Relaxed structures: Cd2STe

In Cd2STe, one Te atom in 8 was replaced by P or As. All runs used one cell of 32 atoms, in which the atoms and the lattice relaxed.

P substituting for Te in Cd2STe (P-4m2), 1 in 8, relaxed in PBE (GPAW):
{"group": "I-42m", "cell": {"a": 12.363, "c": 12.53}, "sites": [["Cd", "8i", 0.1125, 0.1125, 0.6263], ["Cd", "8i", 0.126, 0.126, 0.1419], ["Cd", "16j", 0.1245, 0.3727, 0.8592], ["P", "2b", 0, 0, 0.5], ["S", "16j", 0.0006, 0.2478, 0.7466], ["Te", "2a", 0, 0, 0], ["Te", "4c", 0, 0.5, 0], ["Te", "8i", 0.2484, 0.2484, 0.5013]]}

As substituting for Te in Cd2STe (P-4m2), 1 in 8, relaxed in PBE (GPAW):
{"group": "I-42m", "cell": {"a": 12.387, "c": 12.571}, "sites": [["As", "2b", 0, 0, 0.5], ["Cd", "8i", 0.1154, 0.1154, 0.6319], ["Cd", "8i", 0.1262, 0.1262, 0.1406], ["Cd", "16j", 0.1249, 0.3739, 0.86], ["S", "16j", 0.0002, 0.2489, 0.7486], ["Te", "2a", 0, 0, 0], ["Te", "4c", 0, 0.5, 0], ["Te", "8i", 0.2479, 0.2479, 0.5008]]}
